Monoclinic W3Ru3Al5 from first principles

W3Ru3Al5 was built from Mo3Ru3Al5 (Cm; itself made from Mo3Al8 by substitution) by replacing Mo by W.

How was it computed?
The geometry is from PBEsol (Quantum ESPRESSO, 50 Ry cutoff) under symmetry constraints. Values from the machine-learned potential PET-OMat-S follow a separate relaxation.

Computing times, on virtual CPUs of a shared server
Method | k-points | One run
PBEsol (Quantum ESPRESSO) | 9×9×4 | 3.3 min on 16 CPUs
SCAN (VASP) | 9×9×4 | not given
PET-OMat-S | n/a | under 1 s on 1 CPU
One run is the wall time to compute the 11-atom cell from scratch, at fixed geometry with those k-points, plus any analysis of its bands, orbitals and charges, which differs between methods.

The density of states is a broadened average over interpolated bands, and can be 20% or more from the value at the Fermi level itself.

Where are the atoms?
The crystal is monoclinic (Cm). Its primitive cell in POSCAR format:
W3Ru3Al5
1.0
-3.2731 -3.5435 -0.0392
-4.8238 -0.0146 -0.0392
2.3617 1.0378 -9.3575
Al W Ru
5 3 3
Direct
0.7051 0.7051 0.0876
0.2602 0.2602 0.9028
0.4518 0.4518 0.1947
0.839 0.839 0.7241
0.1748 0.1748 0.2824
0.9756 0.9756 0.0127
0.9015 0.9015 0.3633
0.1008 0.1008 0.6149
0.575 0.575 0.8139
0.6422 0.6422 0.4533
0.3738 0.3738 0.5503

What does the calculation predict?
Method | Volume per atom (Å³) | Bulk modulus (GPa) | Density of states within 0.4 eV of E_F (states/eV per atom)
PBEsol | 14.54 | n/a | 0.66
PET-OMat-S | 14.98 | 169 | n/a

It has no band gap in PBEsol, and the states at the Fermi level are mainly Ru d and W d.

What is known of its stability?
At 0 K, PET-OMat-S finds no imaginary vibration in a supercell of 44 atoms.